Crystal record: TaTi2Mo3 (P4/mmm)

TaTi2Mo3 was derived from TaW2Mo3 (P4/mmm) by replacing W by Ti.

Structure relaxed by r2SCAN in our DFT code. Relaxed separately: PBEsol (our DFT code).

Computing times, on virtual CPUs of a shared AMD EPYC server
Method | k-points | One run
r2SCAN (our DFT code) | 12×12×4 | 49 s on 1 CPU
PBEsol (our DFT code) | 12×12×4 | 28 s on 1 CPU
TPSS (VASP) | 12×12×4 | not given
MS-B86bl (VASP) | 12×12×4 | not given
HSE06 (our DFT code) | 10×10×3 | 44 s on 4 CPUs
One run is the wall time to compute the 6-atom cell from scratch, at fixed geometry with those k-points, plus any analysis of its bands, orbitals and charges, which differs between methods.

The plasma energy is the unscreened one, from the bands' slopes on the Fermi surface, which was sampled on a fine grid of its own, and not on the k-mesh. It is not the plasmon's energy, which is shifted by transitions between bands. Among metals that have been measured, Drude fits to optical data mostly come within 10% of such values for simple and noble metals. They are up to about 40% lower for transition metals and their compounds, and lower still for strongly correlated ones. The mean over directions is a root mean square. Spin-orbit coupling can matter with Ta: in tests on metals with 5d elements, it lowered the plasma energy by 5% typically and 17% at most. The resistivity is only the part that phonons cause in a perfect, ordered crystal, by the Boltzmann equation with harmonic phonons and no thermal expansion. In tests, half of 74 compounds measured 1.1 to 2 times r2SCAN's value, or 1.2 to 2.1 times PBEsol's, in part from their defects. A quarter measured more, carbides often several times as much, and a few about a third less than was computed. Spin-orbit coupling is left out, and can matter with Ta: in tests with Ta, W, Re, Ir and Pt, leaving it out put the resistivity 4 to 36% low. With a mean free path under about 3 nm a real metal's resistivity begins to saturate. That is left out, and may be why PBEsol puts titanium's and vanadium's about 25% high. The mean over directions is the inverse of the mean conductivity, and is near a polycrystal's value.

Tetragonal, P4/mmm (No. 123), with a = 3.187 Å, c = 9.482 Å
Mo 1d (1/2, 1/2, 1/2), 2h (1/2, 1/2, 0.169)
Ta 1a (0, 0, 0)
Ti 2g (0, 0, 0.336)

At 0 K, r2SCAN finds an imaginary vibration in a supercell of 192 atoms, which may only come from too few k-points, though PBEsol finds no imaginary vibration in a supercell of 192 atoms.

Property | Method and value
Formation energy (eV/atom) | r2SCAN gives −0.061, PBEsol gives −0.082
Volume per atom (Å³) | r2SCAN gives 16.05, PBEsol gives 15.67
Resistivity from phonons at 300 K (mean over directions), in μΩ cm | PBEsol gives 22.81
Drude plasma energy (mean over directions), in eV | r2SCAN gives 7.35, PBEsol gives 7.45

It has no band gap in r2SCAN, and the states at the Fermi level are mainly Mo d and Ti d. It has none in HSE06 either.